Computed properties of CaYLi2Ga2 (P-3m1)

CaYLi2Ga2 was derived from CaYCu2Sn2 (P-3m1) by replacing Cu by Li, then replacing Sn by Ga.

r2SCAN: meta-GGA DFT (our DFT code), gave the structure
HSE06: hybrid DFT (our DFT code), relaxed for itself
PBEsol: plane-wave DFT (our DFT code), relaxed for itself
PET-OMat-S: machine-learned potential, relaxed for itself

Computing times, on virtual CPUs of a shared AMD EPYC server
Method | k-points | One run
r2SCAN (our DFT code) | 10×10×6 | 49 s on 1 CPU
r2SCAN (VASP) | 10×10×6 | not given
PBEsol (our DFT code) | 10×10×6 | 31 s on 1 CPU
r2SCAN+SOC (our DFT code) | 10×10×6 | 85 s on 1 CPU
HSE06 (our DFT code) | 8×8×5 | 30 s on 4 CPUs
HSE12s (our DFT code) | 8×8×5 | 34 s on 4 CPUs
PET-OMat-S | n/a | under 1 s on 1 CPU
One run is the wall time to compute the 6-atom cell from scratch, at fixed geometry with those k-points, plus any analysis of its bands, orbitals and charges, which differs between methods.

HSE06 tends to make a metal's bands too wide and its moments too large, so a GGA is often nearer to measurement. The density of states is a broadened average over interpolated bands, and can be 20% or more from the value at the Fermi level itself.

data_CaYLi2Ga2
_symmetry_space_group_name_H-M 'P-3m1'
_symmetry_Int_Tables_number 164
_cell_length_a 4.662
_cell_length_b 4.662
_cell_length_c 7.164
_cell_angle_alpha 90
_cell_angle_beta 90
_cell_angle_gamma 120
loop_
_atom_site_label
_atom_site_fract_x
_atom_site_fract_y
_atom_site_fract_z
Ca1 0 0 0
Li1 0.3333 0.6667 0.2801
Y1 0 0 0.5
Ga1 0.6667 0.3333 0.2958

Property | r2SCAN | HSE06 | PBEsol | PET-OMat-S
Formation energy (eV/atom) | −0.387 | −0.373 | −0.348 | −0.354
Volume per atom (Å³) | 22.48 | 22.75 | 21.75 | 22.68
Bulk modulus (GPa) | n/a | n/a | n/a | 33
Density of states at E_F (states/eV per atom) | 0.62 | 0.49 | 0.71 | n/a
Highest phonon at Γ (cm⁻¹) | n/a | n/a | 379 | 357

It has no band gap in r2SCAN, and the states at the Fermi level are mainly Ga p and Y d. It has none in HSE06 or HSE12s either.

At 0 K, PBEsol finds no imaginary vibration at the zone centre.